Relaxed structures: Hf2Zr3MoN6

One point defect at a time was put into Hf2Zr3MoN6: Hf-on-Zr antisite (site 3 of 3); Zr-on-Hf antisite (site 2 of 2); O interstitial. The perfect cell has 24 atoms. Its lattice was held, and the atoms relaxed.

Hf2Zr3MoN6 (Pm), relaxed in PBEsol (VASP):
{"group": "Pm", "cell": {"a": 3.093, "b": 5.466, "c": 8.154, "beta": 100.93}, "sites": [["Hf", "1a", 0.1111, 0, 0.2225], ["Hf", "1a", 0.777, 0, 0.5538], ["Mo", "1b", 0.2219, 0.5, 0.4434], ["N", "2c", 0.0018, 0.2494, 0.0036], ["N", "2c", 0.3284, 0.2526, 0.6568], ["N", "2c", 0.6701, 0.253, 0.3404], ["Zr", "1a", 0.4447, 0, 0.8895], ["Zr", "1b", 0.5588, 0.5, 0.1176], ["Zr", "1b", 0.8858, 0.5, 0.7715]]}

A neutral Hf-on-Zr antisite (site 3 of 3) in Hf2Zr3MoN6 (Pm), 24-atom cell, relaxed in PBEsol (VASP):
24
Lattice="0 -6.1869 0 -5.4657 -3.0934 0 0 1.5467 -8.0058" pbc="T T T"
Zr 0 -3.093 -7.121
Zr 0 0 -7.121
Zr -2.733 -4.64 -6.179
Hf -2.733 -1.547 -6.177
N -4.078 -6.203 -5.269
N -4.078 -3.077 -5.269
N -1.388 -3.077 -5.269
N -1.388 -0.016 -5.269
Hf -5.46 -4.64 -4.434
Hf -0.006 -4.64 -4.434
Mo -2.733 -6.192 -3.55
Mo -2.733 -3.087 -3.55
N -4.084 -7.733 -2.725
N -4.081 -4.641 -2.726
N -1.384 -4.641 -2.726
N -1.381 -1.546 -2.725
Hf -5.463 -3.094 -1.779
Hf -0.003 -3.094 -1.779
Zr -2.733 -4.641 -0.941
Zr -2.733 -1.546 -0.94
N -4.103 -6.187 -0.029
N -1.363 -6.187 -0.029
N -4.093 -3.093 -0.009
N -1.373 -3.093 -0.009

A neutral Zr-on-Hf antisite (site 2 of 2) in Hf2Zr3MoN6 (Pm), 24-atom cell, relaxed in PBEsol (VASP):
24
Lattice="0 -6.1869 0 -5.4657 -3.0934 0 0 1.5467 -8.0058" pbc="T T T"
Zr 0 -3.092 -7.119
Zr 0 -0.002 -7.119
Zr -2.726 -4.64 -6.178
Zr -2.74 -1.547 -6.178
N -4.077 -6.171 -5.268
N -4.077 -3.109 -5.268
N -1.389 -3.078 -5.268
N -1.388 -0.016 -5.268
Zr 0 -4.64 -4.43
Hf 0 -1.547 -4.436
Mo -2.732 -6.186 -3.551
Mo -2.733 -3.093 -3.551
N -4.072 -7.734 -2.707
N -4.083 -4.64 -2.725
N -1.394 -4.64 -2.707
N -1.383 -1.547 -2.725
Hf 0 -3.095 -1.784
Hf 0 0 -1.782
Zr -2.736 -4.64 -0.938
Zr -2.73 -1.547 -0.938
N -4.103 -6.188 -0.029
N -1.362 -6.186 -0.03
N -4.104 -3.092 -0.03
N -1.362 -3.095 -0.029

A neutral O interstitial in Hf2Zr3MoN6 (Pm), 24-atom cell, relaxed in PBEsol (VASP):
25
Lattice="0 -6.1869 0 -5.4657 -3.0934 0 0 1.5467 -8.0058" pbc="T T T"
N -4.012 -4.64 -7.973
N -4.049 -1.549 -7.981
N -1.317 -1.55 -7.967
Zr -5.408 -6.135 -7.148
Zr -5.409 -3.147 -7.146
O -0.496 -4.64 -6.162
Zr -2.633 -4.64 -6.072
Zr -2.713 -1.548 -6.086
N -4.059 -6.171 -5.199
N -4.06 -3.109 -5.197
N -1.449 -2.963 -5.009
N -1.445 -0.134 -5.009
Hf -5.437 -4.646 -4.373
Hf -5.447 -7.724 -4.288
Mo -2.752 -6.212 -3.464
Mo -2.754 -3.07 -3.459
N -1.378 -4.634 -2.654
N -4.058 -7.733 -2.617
N -4.07 -4.642 -2.648
N -1.37 -1.553 -2.64
Hf -5.437 -6.17 -1.734
Hf -5.437 -3.103 -1.708
Zr -2.705 -4.64 -0.89
Zr -2.706 -1.548 -0.881
N -1.385 -6.184 -0.202
